Computed properties of Pb2TiMoO6 (P4/mmm)

Pb2TiMoO6 was built from Ba2TiMoO6 (P4/mmm; itself made from BaTiO3 by substitution) by replacing Ba by Pb.

Quantum ESPRESSO relaxed the cell in PBEsol, with PseudoDojo 0.4.1 norm-conserving PBEsol pseudopotentials, cutoffs of 80 Ry for the orbitals and 320 Ry for the density, and Gaussian smearing of 0.1 eV. A copy was also relaxed with the machine-learned potential CHGNet 0.3.0 and PBE (VASP).

Computing times, on virtual CPUs of a shared server
Method | k-points | One run
PBEsol (Quantum ESPRESSO) | 8×8×4 | 2.8 min on 8 CPUs
PBE (VASP) | 8×8×4 | not given
r2SCAN (VASP) | 8×8×4 | not given
CHGNet 0.3.0 | n/a | under 1 s on 1 CPU
One run is the wall time to compute the 10-atom cell from scratch, at fixed geometry with those k-points, plus any analysis of its bands, orbitals and charges, which differs between methods.

A machine-learned potential finds that this structure, once disturbed, distorts and gains at least 16 meV per atom. The density of states is a broadened average over interpolated bands, and can be 20% or more from the value at the Fermi level itself.

The crystal is tetragonal (P4/mmm). Its primitive cell in POSCAR format:
Pb2TiMoO6
1.0
2.7751 0 2.7751
2.7751 0 -2.7751
0 7.9715 0
O Ti Mo Pb
6 1 1 2
Direct
0 0 0.2542
0.5 0 0
0 0.5 0
0 0 0.7458
0.5 0 0.5
0 0.5 0.5
0 0 0.5
0 0 0
0.5 0.5 0.264
0.5 0.5 0.736

Property | Method and value
Formation energy (eV/atom) | PBEsol gives −2.011, PBE gives −1.962
Volume per atom (Å³) | PBEsol gives 12.28, CHGNet 0.3.0 gives 13.27, PBE gives 12.67
Density of states at E_F (states/eV per atom) | PBEsol gives 0.28, PBE gives 0.29

It has no band gap in PBEsol, and the states at the Fermi level are mainly Mo d.

At 0 K, CHGNet 0.3.0 finds it unstable, with imaginary vibration at the zone centre (down to 127i cm⁻¹).